Computed properties of Sn4GeS4Se6 (P3m1)

The starting structure is that of SnSe2 (P-3m1), with 1/5 of the Sn replaced by Ge and 2/5 of the Se replaced by S in one ordered arrangement.

How was it computed?
VASP relaxed the cell in HSE06+D3, with PBE PAW potentials (S, Ge_d, Se, Sn_d), a 500 eV cutoff, Gaussian smearing of 0.02 eV, 25% exact exchange screened at 0.2 1/Å, and energies, forces and stresses corrected to twice the k-points along each axis by r2SCAN's change. A copy was also relaxed with r2SCAN+D3(BJ) (VASP).

Computing times, on virtual CPUs of a shared Intel Xeon server
Method | k-points | One run
HSE06+D3 (VASP) | 4×4×1 | 5.6 min on 16 CPUs
r2SCAN+D3(BJ) (VASP) | 7×7×1 | 3.8 min on 2 CPUs
OFR2 (VASP) | 7×7×1 | 5.3 min on 1 CPU
r2SCAN (VASP) | 7×7×1 | 14 min on 1 CPU
PBE0 (VASP) | 4×4×1 | 3.8 min on 16 CPUs
One run is the wall time to compute the 15-atom cell from scratch, at fixed geometry with those k-points, plus any analysis of its bands, orbitals and charges, which differs between methods. Semilocal runs correct the energies, forces and stresses of HSE06+D3 (VASP) for a coarse k-mesh, and a single run's time leaves them out.

The formation energy's elemental references include the S8 molecule. HSE06+D3 (VASP): In tests on layered crystals, this functional mostly had a layer's own lattice within 1%, but put the layers 2 to 3% too far apart. The HSE06+D3 k-mesh is coarse, which can put its gap about 0.05 eV off. A review of the runs doubts the band gap from PBE0 (VASP), as the run may have ended in a false, metastable or unconverged electronic or spin state.

Where are the atoms?
The crystal is trigonal (P3m1). Its primitive cell in POSCAR format:
Sn4GeS4Se6
1.0
0 3.2046 1.8502
0 -3.2046 1.8502
31.0867 0 0
S Ge Se Sn
4 1 6 4
Direct
0.3333 0.6667 0.2428
0.3333 0.6667 0.65
0.6667 0.3333 0.9519
0.3333 0.6667 0.8509
0 0 0.2011
0.6667 0.3333 0.1552
0.3333 0.6667 0.0495
0.6667 0.3333 0.344
0.6667 0.3333 0.5525
0.3333 0.6667 0.4469
0.6667 0.3333 0.7534
0 0 0.9981
0 0 0.3954
0 0 0.6037
0 0 0.8046

What does the calculation predict?
Property | Method and value
Band gap (eV) | HSE06+D3 gives 0.65, r2SCAN+D3(BJ) gives 0.31
Formation energy (eV/atom) | r2SCAN+D3(BJ) gives −0.413
Volume per atom (Å³) | HSE06+D3 gives 24.58, r2SCAN+D3(BJ) gives 24.22

In HSE06+D3 the gap is indirect; the conduction edge is mainly Ge s, Se p and S p. PBE0 typically makes a semiconductor's gap 0.5 eV too wide. The hybrid PBE0 in the program VASP disagrees on the band gap, giving 1.36 eV. LDA in the program GPAW disagrees on the band gap, giving 0.00 eV.

What is known of its stability?
At 0 K, the machine-learned potential MACE-MPA-0+D3(BJ) finds no imaginary vibration in a supercell of 60 atoms.